Relaxed structures: ZrMnGe

A uniaxial stress strained ZrMnGe along [001]. Positive strain is tensile. The atoms and the rest of the lattice relaxed, so that the only stress is the imposed one.

ZrMnGe (I4/mmm), spin-polarized, relaxed in PBEsol (VASP):
{"group": "I4/mmm", "cell": {"a": 3.751, "c": 13.547}, "sites": [["Ge", "4e", 0, 0, 0.3793], ["Mn", "4c", 0, 0.5, 0], ["Zr", "4e", 0, 0, 0.1679]]}

ZrMnGe (I4/mmm), spin-polarized, relaxed in BEEF-vdW (VASP):
{"group": "I4/mmm", "cell": {"a": 3.793, "c": 13.821}, "sites": [["Ge", "4e", 0, 0, 0.3784], ["Mn", "4c", 0, 0.5, 0], ["Zr", "4e", 0, 0, 0.17]]}

ZrMnGe (I4/mmm), spin-polarized, relaxed in LDA (GPAW) (doubtful):
{"group": "I4/mmm", "cell": {"a": 3.748, "c": 13.127}, "sites": [["Ge", "4e", 0, 0, 0.3795], ["Mn", "4c", 0, 0.5, 0], ["Zr", "4e", 0, 0, 0.1618]]}

ZrMnGe (I4/mmm), spin-polarized, relaxed in SCAN (VASP) (doubtful):
{"group": "I4/mmm", "cell": {"a": 3.768, "c": 13.877}, "sites": [["Ge", "4e", 0, 0, 0.3783], ["Mn", "4c", 0, 0.5, 0], ["Zr", "4e", 0, 0, 0.1721]]}

ZrMnGe (I4/mmm), +0.75% uniaxial strain along [001], spin-polarized, relaxed in PBEsol (VASP):
{"group": "I4/mmm", "cell": {"a": 3.744, "c": 13.649}, "sites": [["Ge", "4e", 0, 0, 0.3795], ["Mn", "4c", 0, 0.5, 0], ["Zr", "4e", 0, 0, 0.1687]]}

ZrMnGe (I4/mmm), +0.75% uniaxial strain along [001], spin-polarized, relaxed in BEEF-vdW (VASP):
{"group": "I4/mmm", "cell": {"a": 3.785, "c": 13.924}, "sites": [["Ge", "4e", 0, 0, 0.3786], ["Mn", "4c", 0, 0.5, 0], ["Zr", "4e", 0, 0, 0.1708]]}

ZrMnGe (I4/mmm), +0.75% uniaxial strain along [001], spin-polarized, relaxed in LDA (GPAW) (doubtful):
{"group": "I4/mmm", "cell": {"a": 3.738, "c": 13.226}, "sites": [["Ge", "4e", 0, 0, 0.3796], ["Mn", "4c", 0, 0.5, 0], ["Zr", "4e", 0, 0, 0.1628]]}

ZrMnGe (I4/mmm), +0.75% uniaxial strain along [001], spin-polarized, relaxed in SCAN (VASP) (doubtful):
{"group": "I4/mmm", "cell": {"a": 3.761, "c": 13.982}, "sites": [["Ge", "4e", 0, 0, 0.3785], ["Mn", "4c", 0, 0.5, 0], ["Zr", "4e", 0, 0, 0.1726]]}

ZrMnGe (I4/mmm), +1.5% uniaxial strain along [001], spin-polarized, relaxed in PBEsol (VASP):
{"group": "I4/mmm", "cell": {"a": 3.737, "c": 13.751}, "sites": [["Ge", "4e", 0, 0, 0.3798], ["Mn", "4c", 0, 0.5, 0], ["Zr", "4e", 0, 0, 0.1694]]}

ZrMnGe (I4/mmm), +1.5% uniaxial strain along [001], spin-polarized, relaxed in BEEF-vdW (VASP):
{"group": "I4/mmm", "cell": {"a": 3.779, "c": 14.028}, "sites": [["Ge", "4e", 0, 0, 0.3787], ["Mn", "4c", 0, 0.5, 0], ["Zr", "4e", 0, 0, 0.1715]]}

ZrMnGe (I4/mmm), +1.5% uniaxial strain along [001], spin-polarized, relaxed in LDA (GPAW) (doubtful):
{"group": "I4/mmm", "cell": {"a": 3.728, "c": 13.325}, "sites": [["Ge", "4e", 0, 0, 0.3797], ["Mn", "4c", 0, 0.5, 0], ["Zr", "4e", 0, 0, 0.1641]]}

ZrMnGe (I4/mmm), +1.5% uniaxial strain along [001], spin-polarized, relaxed in SCAN (VASP) (doubtful):
{"group": "I4/mmm", "cell": {"a": 3.755, "c": 14.086}, "sites": [["Ge", "4e", 0, 0, 0.3786], ["Mn", "4c", 0, 0.5, 0], ["Zr", "4e", 0, 0, 0.1731]]}

ZrMnGe (I4/mmm), +2.25% uniaxial strain along [001], spin-polarized, relaxed in PBEsol (VASP):
{"group": "I4/mmm", "cell": {"a": 3.73, "c": 13.853}, "sites": [["Ge", "4e", 0, 0, 0.38], ["Mn", "4c", 0, 0.5, 0], ["Zr", "4e", 0, 0, 0.1701]]}

ZrMnGe (I4/mmm), +2.25% uniaxial strain along [001], spin-polarized, relaxed in BEEF-vdW (VASP):
{"group": "I4/mmm", "cell": {"a": 3.772, "c": 14.132}, "sites": [["Ge", "4e", 0, 0, 0.3789], ["Mn", "4c", 0, 0.5, 0], ["Zr", "4e", 0, 0, 0.1722]]}

ZrMnGe (I4/mmm), +2.25% uniaxial strain along [001], spin-polarized, relaxed in LDA (GPAW):
{"group": "I4/mmm", "cell": {"a": 3.716, "c": 13.423}, "sites": [["Ge", "4e", 0, 0, 0.3796], ["Mn", "4c", 0, 0.5, 0], ["Zr", "4e", 0, 0, 0.1662]]}

ZrMnGe (I4/mmm), +2.25% uniaxial strain along [001], spin-polarized, relaxed in SCAN (VASP) (doubtful):
{"group": "I4/mmm", "cell": {"a": 3.749, "c": 14.19}, "sites": [["Ge", "4e", 0, 0, 0.3787], ["Mn", "4c", 0, 0.5, 0], ["Zr", "4e", 0, 0, 0.1736]]}

ZrMnGe (I4/mmm), +2.25% uniaxial strain along [001], other dimensions held, spin-polarized, relaxed in PBEsol (VASP):
{"group": "I4/mmm", "cell": {"a": 3.751, "c": 13.853}, "sites": [["Ge", "4e", 0, 0, 0.38], ["Mn", "4c", 0, 0.5, 0], ["Zr", "4e", 0, 0, 0.1694]]}

ZrMnGe (I4/mmm), +2.25% uniaxial strain along [001], other dimensions held, spin-polarized, relaxed in BEEF-vdW (VASP):
{"group": "I4/mmm", "cell": {"a": 3.792, "c": 14.132}, "sites": [["Ge", "4e", 0, 0, 0.3787], ["Mn", "4c", 0, 0.5, 0], ["Zr", "4e", 0, 0, 0.1717]]}

ZrMnGe (I4/mmm), +2.25% uniaxial strain along [001], other dimensions held, spin-polarized, relaxed in LDA (GPAW):
{"group": "I4/mmm", "cell": {"a": 3.748, "c": 13.423}, "sites": [["Ge", "4e", 0, 0, 0.3798], ["Mn", "4c", 0, 0.5, 0], ["Zr", "4e", 0, 0, 0.1646]]}

ZrMnGe (I4/mmm), +2.25% uniaxial strain along [001], other dimensions held, spin-polarized, relaxed in SCAN (VASP) (doubtful):
{"group": "I4/mmm", "cell": {"a": 3.767, "c": 14.19}, "sites": [["Ge", "4e", 0, 0, 0.3786], ["Mn", "4c", 0, 0.5, 0], ["Zr", "4e", 0, 0, 0.1734]]}
